Relaxed structures from a DFT study of Y on Li's site in LiTaO3 (R3c)

They can include metastable forms and reference structures, such as a clean host or a free molecule. Learned potentials proposed many of the starting structures, and made any amorphous part.

A periodic cell (Li15O48Ta16Y, charge +2), relaxed in r2SCAN:
80
Lattice="5.1374 -8.8982 0 -5.1374 -8.8982 0 -5.1374 -2.9661 -9.201" pbc="T T T"
Li -7.675 -16.289 -9.147
Li -2.6 -16.302 -9.149
Li -5.122 -11.898 -9.148
Ta -7.576 -10.335 -8.469
Ta -2.676 -10.288 -8.467
Ta -5.163 -6.071 -8.473
Ta -5.137 -14.83 -8.421
O -4.189 -19.542 -7.645
O -1.527 -11.65 -7.641
O -4.554 -4.393 -7.648
O -4.128 -16.164 -7.488
O -1.648 -15.054 -7.479
O -6.796 -15.033 -7.488
O -4.48 -13.285 -7.495
O -6.685 -11.696 -7.479
O -4.254 -10.558 -7.476
O -7.013 -8.829 -7.479
O -1.931 -8.835 -7.487
O -4.137 -7.305 -7.475
Li -5.124 -17.827 -6.934
Li -2.543 -13.321 -6.93
Li -2.603 -4.44 -6.936
Li -5.135 -8.897 -6.754
Ta 0.002 -11.869 -6.195
Ta -2.572 -16.314 -6.141
Ta -5.135 -11.871 -6.141
Ta -2.565 -7.414 -6.139
O -1.031 -13.175 -5.29
O -0.614 -10.314 -5.292
O -3.484 -3.204 -5.29
O -3.546 -17.671 -5.212
O -3.233 -14.781 -5.201
O -6.123 -13.208 -5.197
O -3.473 -12.033 -5.209
O -5.772 -10.342 -5.157
O -3.563 -8.729 -5.153
O -0.909 -7.601 -5.197
O -3.25 -5.885 -5.214
O -6.072 -7.619 -5.149
Li -0.034 -14.801 -4.597
Li -2.521 -10.367 -4.603
Li 0.002 -5.93 -4.588
Li -2.572 -1.528 -4.609
Ta -2.589 -13.36 -3.911
Ta -0.001 -8.877 -3.913
Ta -2.549 -4.458 -3.913
Ta -5.137 -8.898 -3.848
O -1.529 -14.631 -2.964
O -1.63 -9.15 -2.965
O -1.966 -2.904 -2.972
O -4.217 -13.536 -2.919
O 0.915 -13.518 -2.942
O -1.89 -11.822 -2.948
O 0.98 -10.244 -2.939
O 0.662 -7.373 -2.922
O -1.579 -5.78 -2.919
O -1.588 -17.99 -2.768
O -4.171 -10.176 -2.767
O -4.508 -7.419 -2.774
Li -2.529 -16.272 -2.262
Li 0 -11.861 -2.265
Li -2.553 -7.465 -2.267
Li -0.051 -2.954 -2.264
Ta 0.036 -14.696 -1.617
Ta -2.466 -10.48 -1.619
Ta 2.437 -10.427 -1.62
Ta 0 -5.938 -1.625
O -1.109 -15.975 -0.65
O -3.002 -8.843 -0.656
O -0.664 -13.246 -0.606
O -3.563 -11.674 -0.586
O 1.532 -11.749 -0.603
O -0.866 -10.592 -0.599
O 1.959 -8.868 -0.592
O -0.955 -7.257 -0.609
O -3.516 -6.145 -0.587
O 1.624 -6.101 -0.608
O -0.66 -4.44 -0.612
O -1.02 -1.873 -0.649
Y -5.134 -8.902 -0.293

A periodic cell (Li37O114Ta38Y, charge +2), relaxed in r2SCAN:
190
Lattice="7.706 10.3812 4.6005 12.8434 -1.483 -4.6005 -5.1374 11.8642 -4.6005" pbc="T T T"
O 8.295 8.954 -7.643
O 6.177 10.585 -7.643
O 8.647 11.604 -7.644
Li 5.144 8.914 -6.911
Li 10.255 8.893 -6.913
Li 7.718 13.33 -6.913
Ta 10.298 5.93 -6.165
Ta 2.558 10.359 -6.165
Ta 7.707 10.379 -6.182
Ta 10.263 14.848 -6.164
O 6.701 9.06 -5.268
O 9.353 10.169 -5.27
O 7.067 11.912 -5.27
O 12.185 3.078 -5.239
O 9.28 4.614 -5.211
O 6.786 5.726 -5.224
O 11.933 5.749 -5.211
O 4.495 7.457 -5.219
O 9.618 7.47 -5.244
O 1.583 9.037 -5.21
O 11.847 9.06 -5.216
O -0.857 10.155 -5.238
O 4.231 10.181 -5.244
O 1.928 11.902 -5.214
O 12.199 11.911 -5.225
O 4.137 13.505 -5.223
O 9.273 13.49 -5.242
O 6.781 14.625 -5.218
O 11.914 14.625 -5.213
O 9.606 16.356 -5.212
O 11.794 17.909 -5.237
Li 10.273 2.991 -4.566
Li 2.575 7.401 -4.562
Li 7.702 7.418 -4.569
Li 12.852 7.424 -4.562
Li 0.025 11.851 -4.566
Li 5.145 11.864 -4.569
Li 10.274 11.855 -4.569
Li 7.693 16.312 -4.562
Li 12.822 16.295 -4.566
Ta 10.171 0.08 -3.883
Ta 7.719 4.455 -3.885
Ta 12.848 4.461 -3.863
Ta 0.008 8.885 -3.863
Ta 5.13 8.902 -3.883
Ta 10.273 8.887 -3.884
Ta 2.568 13.33 -3.885
Ta 7.714 13.348 -3.883
Ta -2.447 13.394 -3.883
Ta 12.829 13.353 -3.885
Ta 15.394 17.664 -3.883
Ta 10.26 17.792 -3.862
O 8.585 -0.183 -2.911
O 5.78 1.536 -2.933
O 10.917 1.544 -2.915
O 3.564 3.12 -2.917
O 8.709 3.128 -2.922
O 13.851 3.12 -2.929
O 11.2 4.247 -2.913
O 6.057 4.256 -2.931
O 3.216 5.979 -2.931
O 8.351 5.984 -2.919
O 13.493 5.991 -2.925
O 1.011 7.564 -2.923
O 6.15 7.592 -2.93
O 11.274 7.578 -2.928
O -1.655 8.689 -2.93
O 3.495 8.692 -2.929
O 8.624 8.696 -2.927
O 13.763 8.693 -2.93
O 0.647 10.422 -2.913
O 5.788 10.429 -2.927
O 10.899 10.428 -2.932
O 16.065 10.425 -2.919
O -1.553 12.019 -2.913
O 3.575 12.02 -2.917
O 8.706 12.018 -2.925
O 13.834 12.015 -2.93
O 0.924 13.138 -2.924
O 6.069 13.122 -2.931
O 11.191 13.138 -2.919
O 16.329 13.135 -2.932
O -1.882 14.901 -2.912
O 3.227 14.872 -2.932
O 8.349 14.872 -2.929
O 13.485 14.876 -2.925
O 16.414 16.423 -2.909
O 1.009 16.471 -2.931
O 6.139 16.47 -2.929
O 11.271 16.473 -2.911
O 3.488 17.598 -2.919
O 8.614 17.587 -2.924
O 13.754 17.58 -2.915
O 10.921 19.334 -2.931
Li 5.141 5.95 -2.277
Li 10.275 5.937 -2.274
Li 15.373 5.908 -2.27
Li 0 5.974 -2.271
Li 2.574 10.375 -2.274
Li 7.706 10.379 -2.269
Li 12.823 10.372 -2.277
Li 5.153 14.814 -2.277
Li 10.267 14.824 -2.274
Li 7.744 19.255 -2.27
Li 7.686 1.499 -2.247
Li 0.025 14.836 -2.247
Li 15.406 14.802 -2.247
Ta 5.168 2.993 -1.606
Ta 10.278 2.961 -1.576
Ta 0.028 3.1 -1.64
Ta 2.57 7.415 -1.576
Ta 7.707 7.413 -1.58
Ta 12.842 7.413 -1.575
Ta 17.85 7.368 -1.64
Ta -0.003 11.86 -1.576
Ta 5.137 11.861 -1.579
Ta 10.275 11.862 -1.579
Ta 15.372 11.873 -1.606
Ta 2.58 16.27 -1.606
Ta 7.707 16.309 -1.575
Ta 12.845 16.315 -1.576
Ta 5.241 20.67 -1.639
O 2.117 0.055 -0.667
O 19.446 10.702 -0.666
O 1.558 20.384 -0.667
O 4.179 1.664 -0.612
O 1.613 2.741 -0.606
O 6.796 2.758 -0.63
O 4.485 4.5 -0.634
O 9.615 4.501 -0.625
O 1.566 6.096 -0.619
O 6.7 6.092 -0.631
O 11.833 6.087 -0.634
O 4.217 7.2 -0.635
O 9.352 7.218 -0.614
O 14.488 7.204 -0.62
O 7.066 8.944 -0.595
O 12.207 8.949 -0.636
O 17.372 8.923 -0.607
O 1.927 8.955 -0.636
O 4.147 10.536 -0.612
O 9.274 10.542 -0.593
O 14.412 10.53 -0.632
O 1.661 11.669 -0.624
O 6.783 11.655 -0.594
O 11.924 11.652 -0.632
O 17.019 11.683 -0.613
O 4.498 13.398 -0.633
O 9.623 13.387 -0.615
O 14.764 13.403 -0.63
O 1.562 14.98 -0.629
O 6.698 14.992 -0.634
O 11.846 14.972 -0.623
O 4.225 16.112 -0.633
O 9.362 16.1 -0.636
O 1.924 17.794 -0.614
O 7.068 17.842 -0.621
O 4.138 19.478 -0.604
Li 7.694 4.448 0.026
Li 2.561 4.461 0.036
Li 5.131 8.878 0.002
Li 10.295 8.899 0.002
Li 15.405 8.882 0.036
Li 12.85 13.333 0.026
Li 2.578 13.356 0.026
Li 7.695 13.36 0.003
Li 5.155 17.794 0.036
Ta 5.125 5.913 0.707
Ta 10.256 5.89 0.694
Ta 2.542 10.415 0.694
Ta 7.706 10.379 0.712
Ta 12.863 10.378 0.707
Ta 5.128 14.847 0.707
Ta 10.319 14.834 0.694
O 5.752 7.47 1.641
O 11.203 10.144 1.642
O 6.162 13.528 1.643
O 3.483 5.724 1.681
O 10.952 7.445 1.651
O 3.54 9.038 1.653
O 13.849 9.052 1.683
O 8.626 14.66 1.651
O 5.785 16.366 1.681
O 8.68 9.099 1.788
O 6.108 10.178 1.786
O 8.33 11.867 1.784
Li 7.658 7.411 2.316
Li 10.298 11.823 2.315
Li 5.16 11.904 2.318
Y 7.707 10.378 4.328

A periodic cell (Li15O48Ta16Y, charge +2), relaxed in HSE06:
80
Lattice="5.1374 -8.8982 0 -5.1374 -8.8982 0 -5.1374 -2.9661 -9.201" pbc="T T T"
Li -7.675 -16.29 -9.159
Li -2.599 -16.303 -9.162
Li -5.123 -11.899 -9.161
Ta -7.585 -10.338 -8.467
Ta -2.669 -10.297 -8.467
Ta -5.16 -6.062 -8.469
Ta -5.138 -14.83 -8.421
O -4.186 -19.556 -7.646
O -1.517 -11.641 -7.64
O -4.568 -4.385 -7.649
O -4.126 -16.149 -7.484
O -1.636 -15.066 -7.481
O -6.785 -15.042 -7.487
O -4.496 -13.288 -7.492
O -6.682 -11.679 -7.477
O -4.238 -10.567 -7.477
O -7.03 -8.837 -7.479
O -1.95 -8.839 -7.486
O -4.138 -7.285 -7.473
Li -5.128 -17.831 -6.946
Li -7.742 -13.338 -6.947
Li -2.542 -13.324 -6.942
Li -5.136 -8.9 -6.77
Ta 0.001 -11.869 -6.196
Ta -2.569 -16.319 -6.143
Ta -5.132 -11.869 -6.142
Ta -2.568 -7.414 -6.142
O -1.03 -13.159 -5.284
O -0.598 -10.32 -5.288
O -3.497 -3.213 -5.285
O -3.551 -17.654 -5.207
O -3.215 -14.785 -5.2
O -6.127 -13.19 -5.193
O -3.483 -12.046 -5.206
O -5.757 -10.343 -5.155
O -3.567 -8.715 -5.151
O -0.922 -7.612 -5.195
O -3.231 -5.888 -5.211
O -6.079 -7.63 -5.148
Li -5.134 -14.83 -4.6
Li -0.033 -14.8 -4.61
Li -2.519 -10.368 -4.615
Li -2.573 -1.531 -4.621
Ta -2.588 -13.362 -3.911
Ta -0.004 -8.879 -3.913
Ta -2.549 -4.458 -3.911
Ta -5.137 -8.899 -3.841
O -1.528 -14.616 -2.957
O -1.619 -9.158 -2.96
O -1.982 -2.909 -2.965
O -4.204 -13.547 -2.916
O 0.925 -13.531 -2.936
O -1.908 -11.822 -2.94
O 0.985 -10.228 -2.931
O 0.645 -7.377 -2.919
O -1.576 -5.763 -2.913
O -1.577 -18.002 -2.766
O -4.167 -10.159 -2.762
O -4.525 -7.421 -2.77
Li -2.527 -16.277 -2.271
Li -0.001 -11.864 -2.275
Li -2.557 -7.468 -2.276
Li -0.05 -2.952 -2.274
Ta 0.035 -14.701 -1.613
Ta -2.472 -10.475 -1.613
Ta 2.443 -10.423 -1.615
Ta 0.001 -5.938 -1.626
O -1.1 -15.984 -0.645
O -0.647 -13.251 -0.603
O -3.565 -11.655 -0.582
O 1.533 -11.731 -0.6
O -0.88 -10.602 -0.599
O 1.976 -8.873 -0.59
O -3.015 -8.841 -0.649
O -0.962 -7.237 -0.604
O -3.529 -6.157 -0.585
O 1.614 -6.117 -0.606
O -0.639 -4.439 -0.609
O -1.014 -1.863 -0.644
Y -5.134 -8.902 -0.29

A periodic cell (Li15O48Ta16Y, charge +1, net moment 1 μB), relaxed in HSE06:
80
Lattice="5.1374 -8.8982 0 -5.1374 -8.8982 0 -5.1374 -2.9661 -9.201" pbc="T T T"
Li -7.681 -16.273 -9.185
Li -5.118 -11.898 -9.172
Li -2.594 -16.316 -9.148
Ta -7.567 -10.363 -8.498
Ta -2.668 -10.288 -8.473
Ta -5.143 -6.077 -8.502
Ta -5.143 -14.825 -8.426
O -4.202 -19.544 -7.617
O -1.531 -11.636 -7.635
O -4.592 -4.392 -7.607
O -4.133 -16.138 -7.49
O -1.637 -15.06 -7.481
O -6.789 -15.039 -7.492
O -4.49 -13.287 -7.494
O -6.682 -11.699 -7.47
O -4.237 -10.565 -7.477
O -1.941 -8.836 -7.487
O -4.132 -7.297 -7.473
O -7.08 -8.846 -7.449
Li -5.099 -17.834 -6.958
Li -2.52 -13.334 -6.93
Li -2.611 -4.444 -6.947
Li -5.159 -8.909 -6.799
Ta -2.546 -16.307 -6.176
Ta 0.025 -11.857 -6.211
Ta -5.133 -11.874 -6.147
Ta -2.57 -7.42 -6.146
O -1.023 -13.146 -5.264
O -0.624 -10.327 -5.267
O -3.486 -3.199 -5.266
O -3.55 -17.623 -5.174
O -3.225 -14.781 -5.2
O -6.123 -13.194 -5.187
O -3.486 -12.042 -5.208
O -5.758 -10.344 -5.166
O -6.059 -7.629 -5.161
O -0.924 -7.609 -5.198
O -3.225 -5.883 -5.217
O -3.557 -8.718 -5.148
Li -0.038 -14.787 -4.651
Li -5.115 -14.841 -4.601
Li -7.706 -10.411 -4.634
Li -2.517 -10.378 -4.595
Ta -2.576 -13.381 -3.942
Ta -5.143 -8.894 -3.851
Ta 0.01 -8.893 -3.943
Ta -2.544 -4.459 -3.907
O -1.526 -14.635 -2.955
O -1.631 -9.149 -2.95
O -1.969 -2.916 -2.953
O -4.21 -13.545 -2.921
O 0.924 -13.533 -2.934
O -1.941 -11.839 -2.907
O 0.986 -10.245 -2.934
O 0.609 -7.398 -2.889
O -1.59 -5.769 -2.907
O -1.593 -18.005 -2.796
O -4.168 -10.161 -2.78
O -4.52 -7.421 -2.784
Li -2.539 -16.287 -2.283
Li -0.021 -11.865 -2.286
Li -2.562 -7.479 -2.291
Li -0.028 -2.958 -2.272
Ta 0.028 -5.922 -1.659
Ta 0.03 -14.709 -1.617
Ta -2.454 -10.453 -1.644
Ta 2.442 -10.425 -1.616
O -1.099 -15.992 -0.647
O -0.646 -13.256 -0.604
O 1.534 -11.731 -0.6
O -3.58 -11.631 -0.566
O -0.873 -10.6 -0.601
O 1.97 -8.869 -0.598
O -3.014 -8.824 -0.645
O -3.533 -6.16 -0.59
O 1.638 -6.109 -0.61
O -0.648 -4.43 -0.606
O -1.022 -1.851 -0.644
O -0.934 -7.198 -0.539
Y -5.12 -8.9 -0.237

A periodic cell (Li15O48Ta16Y, charge +2), relaxed in DD-RSH-CAM:
80
Lattice="5.1374 -8.8982 0 -5.1374 -8.8982 0 -5.1374 -2.9661 -9.201" pbc="T T T"
Li -7.671 -16.291 -9.17
Li -2.601 -16.3 -9.172
Li -5.126 -11.903 -9.171
Ta -7.586 -10.341 -8.469
Ta -2.665 -10.298 -8.469
Ta -5.161 -6.06 -8.47
Ta -5.138 -14.83 -8.423
O -4.175 -19.57 -7.641
O -1.51 -11.624 -7.635
O -4.586 -4.388 -7.643
O -4.118 -16.131 -7.481
O -6.774 -15.058 -7.484
O -1.626 -15.081 -7.479
O -4.515 -13.291 -7.489
O -6.673 -11.662 -7.475
O -4.224 -10.583 -7.474
O -7.051 -8.841 -7.477
O -1.969 -8.84 -7.485
O -4.132 -7.265 -7.47
Li -5.131 -17.828 -6.955
Li -7.737 -13.337 -6.955
Li -2.543 -13.329 -6.951
Li -5.136 -8.901 -6.782
Ta 0.001 -11.868 -6.196
Ta -2.57 -16.319 -6.144
Ta -5.132 -11.869 -6.143
Ta -2.568 -7.414 -6.143
O -1.035 -13.143 -5.278
O -0.583 -10.322 -5.283
O -3.508 -3.225 -5.279
O -3.559 -17.635 -5.202
O -3.196 -14.787 -5.196
O -6.135 -13.172 -5.189
O -3.494 -12.062 -5.201
O -5.74 -10.345 -5.155
O -3.574 -8.699 -5.15
O -0.933 -7.628 -5.191
O -3.211 -5.89 -5.206
O -6.089 -7.644 -5.148
Li -5.135 -14.831 -4.615
Li -0.034 -14.8 -4.624
Li -2.518 -10.368 -4.628
Li -2.573 -1.532 -4.634
Ta -2.588 -13.364 -3.91
Ta -0.004 -8.878 -3.912
Ta -2.548 -4.458 -3.911
Ta -5.138 -8.899 -3.845
O -1.521 -14.601 -2.953
O -1.61 -9.172 -2.956
O -1.999 -2.91 -2.96
O -4.193 -13.564 -2.913
O 0.936 -13.549 -2.928
O -1.928 -11.823 -2.933
O 0.994 -10.21 -2.924
O 0.625 -7.378 -2.916
O -1.566 -5.744 -2.91
O -1.569 -18.014 -2.768
O -4.16 -10.146 -2.765
O -4.54 -7.423 -2.772
Li -2.524 -16.281 -2.277
Li -0.001 -11.864 -2.285
Li -2.561 -7.47 -2.282
Li -0.05 -2.949 -2.281
Ta 0.032 -14.707 -1.611
Ta -2.475 -10.471 -1.611
Ta 2.448 -10.422 -1.613
Ta 0.002 -5.937 -1.626
O -1.101 -15.979 -0.642
O -0.628 -13.257 -0.6
O 1.528 -11.712 -0.596
O -3.572 -11.639 -0.58
O -0.893 -10.616 -0.595
O 1.992 -8.874 -0.588
O -3.01 -8.842 -0.646
O -0.975 -7.22 -0.603
O -3.538 -6.17 -0.583
O 1.606 -6.136 -0.605
O -0.618 -4.436 -0.609
O -1.018 -1.867 -0.641
Y -5.135 -8.901 -0.276

A periodic cell (Li15O48Ta16Y, charge +1, net moment 1 μB), relaxed in DD-RSH-CAM:
80
Lattice="5.1374 -8.8982 0 -5.1374 -8.8982 0 -5.1374 -2.9661 -9.201" pbc="T T T"
Li -7.672 -16.284 -9.185
Li -2.601 -16.331 -9.153
Li -5.139 -11.901 -9.183
Ta -7.587 -10.387 -8.511
Ta -2.672 -10.298 -8.47
Ta -5.153 -6.057 -8.486
Ta -5.14 -14.825 -8.428
O -4.234 -19.552 -7.553
O -1.54 -11.63 -7.62
O -4.58 -4.39 -7.624
O -4.132 -16.115 -7.481
O -6.778 -15.057 -7.491
O -1.622 -15.056 -7.484
O -4.514 -13.286 -7.498
O -6.69 -11.704 -7.47
O -4.236 -10.575 -7.48
O -1.967 -8.843 -7.482
O -4.136 -7.266 -7.472
O -7.103 -8.809 -7.446
Li -5.111 -17.831 -6.947
Li -2.536 -13.333 -6.929
Li -2.605 -4.444 -6.943
Li -5.18 -8.902 -6.819
Ta -2.538 -16.343 -6.18
Ta -5.145 -11.868 -6.153
Ta 0.017 -11.834 -6.196
Ta -2.568 -7.418 -6.146
O -1.04 -13.143 -5.276
O -3.508 -3.22 -5.255
O -3.562 -17.618 -5.18
O -3.203 -14.779 -5.205
O -6.134 -13.174 -5.182
O -3.506 -12.058 -5.211
O -5.752 -10.342 -5.171
O -0.61 -10.323 -5.239
O -3.568 -8.7 -5.154
O -0.936 -7.622 -5.192
O -3.207 -5.889 -5.207
O -6.07 -7.636 -5.146
Li -5.113 -14.832 -4.611
Li -0.041 -14.783 -4.645
Li -7.713 -10.419 -4.642
Li -2.522 -10.378 -4.61
Ta -2.582 -13.381 -3.947
Ta -5.139 -8.9 -3.852
Ta 0.006 -8.883 -3.921
Ta -2.544 -4.459 -3.904
O -1.519 -14.616 -2.956
O -1.609 -9.168 -2.959
O -4.186 -13.555 -2.92
O 0.938 -13.552 -2.923
O -1.926 -11.834 -2.945
O 1.002 -10.21 -2.917
O 0.616 -7.377 -2.906
O -1.572 -5.748 -2.904
O -1.989 -2.916 -2.948
O -1.58 -18.017 -2.797
O -4.152 -10.171 -2.811
O -4.534 -7.432 -2.777
Li -2.528 -16.281 -2.288
Li -0.007 -11.861 -2.293
Li -2.551 -7.479 -2.298
Li -0.032 -2.956 -2.286
Ta 0.023 -14.716 -1.619
Ta -2.476 -10.476 -1.642
Ta 2.462 -10.415 -1.607
Ta 0.016 -5.935 -1.631
O -2.983 -8.85 -0.695
O -1.098 -15.996 -0.639
O -0.623 -13.266 -0.601
O 1.542 -11.709 -0.593
O -3.578 -11.644 -0.578
O -0.892 -10.629 -0.611
O 1.979 -8.867 -0.595
O -0.912 -7.178 -0.563
O -3.55 -6.191 -0.59
O 1.636 -6.12 -0.61
O -0.629 -4.415 -0.615
O -1.001 -1.825 -0.64
Y -5.091 -8.875 -0.196
